Computed properties of AlGa3Sb3P (R3m)

AlGa3Sb3P was derived from GaP (F-43m) by replacing 75% of the P by Sb in an ordered pattern, then replacing 25% of the Ga by Al in an ordered pattern.

r2SCAN: meta-GGA DFT (our DFT code), gave the structure
HSE06: hybrid DFT (VASP), relaxed for itself
PBEsol: plane-wave DFT (our DFT code), relaxed for itself

Computing times, on virtual CPUs of a shared AMD EPYC server
Method | k-points | One run
r2SCAN (our DFT code) | 6×6×6 | 69 s on 1 CPU
r2SCAN (VASP) | 6×6×6 | not given
PBEsol (our DFT code) | 6×6×6 | 55 s on 1 CPU
TASK (VASP) | 6×6×6 | not given
HSE06 (VASP) | 3×3×3 | not given
One run is the wall time to compute the 8-atom cell from scratch, at fixed geometry with those k-points, plus any analysis of its bands, orbitals and charges, which differs between methods. Semilocal runs correct the energies, forces and stresses of HSE06 (VASP) for a coarse k-mesh, and a single run's time leaves them out.

Spin-orbit coupling is left out of the properties listed below, though the crystal holds Sb. The formation energy's elemental references include orthorhombic P. The hardness isn't simulated, but is estimated as 0.151 times the shear modulus, by Teter's empirical rule. In tests on known covalent crystals, that was typically within 20% of the measured hardness, and at times 50% off. It leaves out the hardening of real samples by alloying, dopants and other defects. The HSE06 k-mesh is coarse, which can put its gap about 0.05 eV off.

The crystal is trigonal, R3m (No. 160, hexagonal axes), with a = 8.442 Å, c = 10.352 Å. Its sites are Sb 9b (0.5006, 0.0012, 0.2489); P 3a (0, 0, 0.2519); Al 3a (0, 0, 0.0171); Ga 9b (0.1583, 0.3166, 0.3281).

Property | r2SCAN | HSE06 | PBEsol
Band gap (eV) | 0.36 | 0.69 | 0.05
Formation energy (eV/atom) | −0.273 | −0.280 | −0.155
Volume per atom (Å³) | 26.62 | 26.64 | 26.35
Bulk modulus (GPa) | n/a | n/a | 58
Vickers hardness estimate (GPa) | n/a | n/a | 5.0
Harmonic-mean electron mass (m_e) | 0.156 | 0.161 | n/a

In r2SCAN the gap is indirect; the valence edge is mainly Sb p.

At 0 K, r2SCAN finds no imaginary vibration at the zone centre.